Relaxed structures: Ba2Ga3Al4Ge

Biaxial strain was applied to Ba2Ga3Al4Ge in the (001) plane. Positive strain is tensile. Indices refer to the conventional cell of the ordered crystal (P-4m2). The atoms and the rest of the lattice relaxed, so that the only stress is the imposed one.

Ba2Ga3Al4Ge (P-4m2), relaxed in PBEsol:
{"group": "P-4m2", "cell": {"a": 4.554, "c": 10.654}, "sites": [["Al", "1c", 0.5, 0.5, 0.5], ["Al", "1d", 0, 0, 0.5], ["Al", "2g", 0, 0.5, 0.8752], ["Ba", "2g", 0, 0.5, 0.2471], ["Ga", "1a", 0, 0, 0], ["Ga", "2g", 0, 0.5, 0.6312], ["Ge", "1b", 0.5, 0.5, 0]]}

Ba2Ga3Al4Ge (P-4m2), relaxed in r2SCAN+SOC:
{"group": "P-4m2", "cell": {"a": 4.597, "c": 10.765}, "sites": [["Al", "1c", 0.5, 0.5, 0.5], ["Al", "1d", 0, 0, 0.5], ["Al", "2g", 0, 0.5, 0.8764], ["Ba", "2g", 0, 0.5, 0.2468], ["Ga", "1a", 0, 0, 0], ["Ga", "2g", 0, 0.5, 0.631], ["Ge", "1b", 0.5, 0.5, 0]]}

Ba2Ga3Al4Ge (P-4m2), relaxed in HSE03:
{"group": "P-4m2", "cell": {"a": 4.598, "c": 10.809}, "sites": [["Al", "1c", 0.5, 0.5, 0.5], ["Al", "1d", 0, 0, 0.5], ["Al", "2g", 0, 0.5, 0.8753], ["Ba", "2g", 0, 0.5, 0.2473], ["Ga", "1a", 0, 0, 0], ["Ga", "2g", 0, 0.5, 0.6315], ["Ge", "1b", 0.5, 0.5, 0]]}

Ba2Ga3Al4Ge (P-4m2), relaxed in HSE06:
{"group": "P-4m2", "cell": {"a": 4.592, "c": 10.804}, "sites": [["Al", "1c", 0.5, 0.5, 0.5], ["Al", "1d", 0, 0, 0.5], ["Al", "2g", 0, 0.5, 0.8752], ["Ba", "2g", 0, 0.5, 0.2473], ["Ga", "1a", 0, 0, 0], ["Ga", "2g", 0, 0.5, 0.6316], ["Ge", "1b", 0.5, 0.5, 0]]}

Ba2Ga3Al4Ge (P-4m2), +1.5% biaxial strain in the (001) plane, relaxed in r2SCAN:
{"group": "P-4m2", "cell": {"a": 4.666, "c": 10.665}, "sites": [["Al", "1c", 0.5, 0.5, 0.5], ["Al", "1d", 0, 0, 0.5], ["Al", "2g", 0, 0.5, 0.877], ["Ba", "2g", 0, 0.5, 0.2467], ["Ga", "1a", 0, 0, 0], ["Ga", "2g", 0, 0.5, 0.6299], ["Ge", "1b", 0.5, 0.5, 0]]}

Ba2Ga3Al4Ge (P-4m2), +1.5% biaxial strain in the (001) plane, relaxed in PBEsol:
{"group": "P-4m2", "cell": {"a": 4.623, "c": 10.539}, "sites": [["Al", "1c", 0.5, 0.5, 0.5], ["Al", "1d", 0, 0, 0.5], ["Al", "2g", 0, 0.5, 0.8761], ["Ba", "2g", 0, 0.5, 0.247], ["Ga", "1a", 0, 0, 0], ["Ga", "2g", 0, 0.5, 0.6299], ["Ge", "1b", 0.5, 0.5, 0]]}

Ba2Ga3Al4Ge (P-4m2), +1.5% biaxial strain in the (001) plane, relaxed in r2SCAN+SOC:
{"group": "P-4m2", "cell": {"a": 4.666, "c": 10.661}, "sites": [["Al", "1c", 0.5, 0.5, 0.5], ["Al", "1d", 0, 0, 0.5], ["Al", "2g", 0, 0.5, 0.877], ["Ba", "2g", 0, 0.5, 0.2466], ["Ga", "1a", 0, 0, 0], ["Ga", "2g", 0, 0.5, 0.63], ["Ge", "1b", 0.5, 0.5, 0]]}

Ba2Ga3Al4Ge (P-4m2), +1.5% biaxial strain in the (001) plane, relaxed in HSE03:
{"group": "P-4m2", "cell": {"a": 4.667, "c": 10.709}, "sites": [["Al", "1c", 0.5, 0.5, 0.5], ["Al", "1d", 0, 0, 0.5], ["Al", "2g", 0, 0.5, 0.876], ["Ba", "2g", 0, 0.5, 0.2472], ["Ga", "1a", 0, 0, 0], ["Ga", "2g", 0, 0.5, 0.6305], ["Ge", "1b", 0.5, 0.5, 0]]}

Ba2Ga3Al4Ge (P-4m2), +1.5% biaxial strain in the (001) plane, relaxed in HSE06:
{"group": "P-4m2", "cell": {"a": 4.66, "c": 10.706}, "sites": [["Al", "1c", 0.5, 0.5, 0.5], ["Al", "1d", 0, 0, 0.5], ["Al", "2g", 0, 0.5, 0.8758], ["Ba", "2g", 0, 0.5, 0.2472], ["Ga", "1a", 0, 0, 0], ["Ga", "2g", 0, 0.5, 0.6306], ["Ge", "1b", 0.5, 0.5, 0]]}

Ba2Ga3Al4Ge (P-4m2), +3% biaxial strain in the (001) plane, relaxed in r2SCAN:
{"group": "P-4m2", "cell": {"a": 4.735, "c": 10.565}, "sites": [["Al", "1c", 0.5, 0.5, 0.5], ["Al", "1d", 0, 0, 0.5], ["Al", "2g", 0, 0.5, 0.8779], ["Ba", "2g", 0, 0.5, 0.2461], ["Ga", "1a", 0, 0, 0], ["Ga", "2g", 0, 0.5, 0.629], ["Ge", "1b", 0.5, 0.5, 0]]}

Ba2Ga3Al4Ge (P-4m2), +3% biaxial strain in the (001) plane, relaxed in PBEsol:
{"group": "P-4m2", "cell": {"a": 4.691, "c": 10.425}, "sites": [["Al", "1c", 0.5, 0.5, 0.5], ["Al", "1d", 0, 0, 0.5], ["Al", "2g", 0, 0.5, 0.8772], ["Ba", "2g", 0, 0.5, 0.2466], ["Ga", "1a", 0, 0, 0], ["Ga", "2g", 0, 0.5, 0.6287], ["Ge", "1b", 0.5, 0.5, 0]]}

Ba2Ga3Al4Ge (P-4m2), +3% biaxial strain in the (001) plane, relaxed in r2SCAN+SOC:
{"group": "P-4m2", "cell": {"a": 4.735, "c": 10.56}, "sites": [["Al", "1c", 0.5, 0.5, 0.5], ["Al", "1d", 0, 0, 0.5], ["Al", "2g", 0, 0.5, 0.8779], ["Ba", "2g", 0, 0.5, 0.246], ["Ga", "1a", 0, 0, 0], ["Ga", "2g", 0, 0.5, 0.629], ["Ge", "1b", 0.5, 0.5, 0]]}

Ba2Ga3Al4Ge (P-4m2), +3% biaxial strain in the (001) plane, relaxed in HSE03:
{"group": "P-4m2", "cell": {"a": 4.736, "c": 10.616}, "sites": [["Al", "1c", 0.5, 0.5, 0.5], ["Al", "1d", 0, 0, 0.5], ["Al", "2g", 0, 0.5, 0.8768], ["Ba", "2g", 0, 0.5, 0.2468], ["Ga", "1a", 0, 0, 0], ["Ga", "2g", 0, 0.5, 0.6296], ["Ge", "1b", 0.5, 0.5, 0]]}

Ba2Ga3Al4Ge (P-4m2), +3% biaxial strain in the (001) plane, relaxed in HSE06:
{"group": "P-4m2", "cell": {"a": 4.729, "c": 10.615}, "sites": [["Al", "1c", 0.5, 0.5, 0.5], ["Al", "1d", 0, 0, 0.5], ["Al", "2g", 0, 0.5, 0.8765], ["Ba", "2g", 0, 0.5, 0.2469], ["Ga", "1a", 0, 0, 0], ["Ga", "2g", 0, 0.5, 0.6297], ["Ge", "1b", 0.5, 0.5, 0]]}

Ba2Ga3Al4Ge (P-4m2), +4.5% biaxial strain in the (001) plane, relaxed in r2SCAN:
{"group": "P-4m2", "cell": {"a": 4.804, "c": 10.454}, "sites": [["Al", "1c", 0.5, 0.5, 0.5], ["Al", "1d", 0, 0, 0.5], ["Al", "2g", 0, 0.5, 0.8792], ["Ba", "2g", 0, 0.5, 0.2453], ["Ga", "1a", 0, 0, 0], ["Ga", "2g", 0, 0.5, 0.628], ["Ge", "1b", 0.5, 0.5, 0]]}

Ba2Ga3Al4Ge (P-4m2), +4.5% biaxial strain in the (001) plane, relaxed in PBEsol:
{"group": "P-4m2", "cell": {"a": 4.759, "c": 10.306}, "sites": [["Al", "1c", 0.5, 0.5, 0.5], ["Al", "1d", 0, 0, 0.5], ["Al", "2g", 0, 0.5, 0.8786], ["Ba", "2g", 0, 0.5, 0.2461], ["Ga", "1a", 0, 0, 0], ["Ga", "2g", 0, 0.5, 0.6273], ["Ge", "1b", 0.5, 0.5, 0]]}

Ba2Ga3Al4Ge (P-4m2), +4.5% biaxial strain in the (001) plane, relaxed in r2SCAN+SOC:
{"group": "P-4m2", "cell": {"a": 4.804, "c": 10.452}, "sites": [["Al", "1c", 0.5, 0.5, 0.5], ["Al", "1d", 0, 0, 0.5], ["Al", "2g", 0, 0.5, 0.8791], ["Ba", "2g", 0, 0.5, 0.2454], ["Ga", "1a", 0, 0, 0], ["Ga", "2g", 0, 0.5, 0.6279], ["Ge", "1b", 0.5, 0.5, 0]]}

Ba2Ga3Al4Ge (P-4m2), +4.5% biaxial strain in the (001) plane, relaxed in HSE03:
{"group": "P-4m2", "cell": {"a": 4.805, "c": 10.505}, "sites": [["Al", "1c", 0.5, 0.5, 0.5], ["Al", "1d", 0, 0, 0.5], ["Al", "2g", 0, 0.5, 0.8783], ["Ba", "2g", 0, 0.5, 0.2461], ["Ga", "1a", 0, 0, 0], ["Ga", "2g", 0, 0.5, 0.6285], ["Ge", "1b", 0.5, 0.5, 0]]}

Ba2Ga3Al4Ge (P-4m2), +4.5% biaxial strain in the (001) plane, relaxed in HSE06:
{"group": "P-4m2", "cell": {"a": 4.798, "c": 10.509}, "sites": [["Al", "1c", 0.5, 0.5, 0.5], ["Al", "1d", 0, 0, 0.5], ["Al", "2g", 0, 0.5, 0.8778], ["Ba", "2g", 0, 0.5, 0.2462], ["Ga", "1a", 0, 0, 0], ["Ga", "2g", 0, 0.5, 0.6286], ["Ge", "1b", 0.5, 0.5, 0]]}

Ba2Ga3Al4Ge (P-4m2), +4.5% biaxial strain in the (001) plane, other dimensions held, relaxed in r2SCAN:
{"group": "P-4m2", "cell": {"a": 4.804, "c": 10.767}, "sites": [["Al", "1c", 0.5, 0.5, 0.5], ["Al", "1d", 0, 0, 0.5], ["Al", "2g", 0, 0.5, 0.879], ["Ba", "2g", 0, 0.5, 0.2453], ["Ga", "1a", 0, 0, 0], ["Ga", "2g", 0, 0.5, 0.6291], ["Ge", "1b", 0.5, 0.5, 0]]}

Ba2Ga3Al4Ge (P-4m2), +4.5% biaxial strain in the (001) plane, other dimensions held, relaxed in PBEsol:
{"group": "P-4m2", "cell": {"a": 4.759, "c": 10.653}, "sites": [["Al", "1c", 0.5, 0.5, 0.5], ["Al", "1d", 0, 0, 0.5], ["Al", "2g", 0, 0.5, 0.8782], ["Ba", "2g", 0, 0.5, 0.2459], ["Ga", "1a", 0, 0, 0], ["Ga", "2g", 0, 0.5, 0.6289], ["Ge", "1b", 0.5, 0.5, 0]]}

Ba2Ga3Al4Ge (P-4m2), +4.5% biaxial strain in the (001) plane, other dimensions held, relaxed in r2SCAN+SOC:
{"group": "P-4m2", "cell": {"a": 4.804, "c": 10.765}, "sites": [["Al", "1c", 0.5, 0.5, 0.5], ["Al", "1d", 0, 0, 0.5], ["Al", "2g", 0, 0.5, 0.879], ["Ba", "2g", 0, 0.5, 0.2453], ["Ga", "1a", 0, 0, 0], ["Ga", "2g", 0, 0.5, 0.6291], ["Ge", "1b", 0.5, 0.5, 0]]}

Ba2Ga3Al4Ge (P-4m2), +4.5% biaxial strain in the (001) plane, other dimensions held, relaxed in HSE03:
{"group": "P-4m2", "cell": {"a": 4.805, "c": 10.809}, "sites": [["Al", "1c", 0.5, 0.5, 0.5], ["Al", "1d", 0, 0, 0.5], ["Al", "2g", 0, 0.5, 0.8778], ["Ba", "2g", 0, 0.5, 0.2461], ["Ga", "1a", 0, 0, 0], ["Ga", "2g", 0, 0.5, 0.6296], ["Ge", "1b", 0.5, 0.5, 0]]}

Ba2Ga3Al4Ge (P-4m2), +4.5% biaxial strain in the (001) plane, other dimensions held, relaxed in HSE06:
{"group": "P-4m2", "cell": {"a": 4.798, "c": 10.804}, "sites": [["Al", "1c", 0.5, 0.5, 0.5], ["Al", "1d", 0, 0, 0.5], ["Al", "2g", 0, 0.5, 0.8774], ["Ba", "2g", 0, 0.5, 0.2463], ["Ga", "1a", 0, 0, 0], ["Ga", "2g", 0, 0.5, 0.6297], ["Ge", "1b", 0.5, 0.5, 0]]}
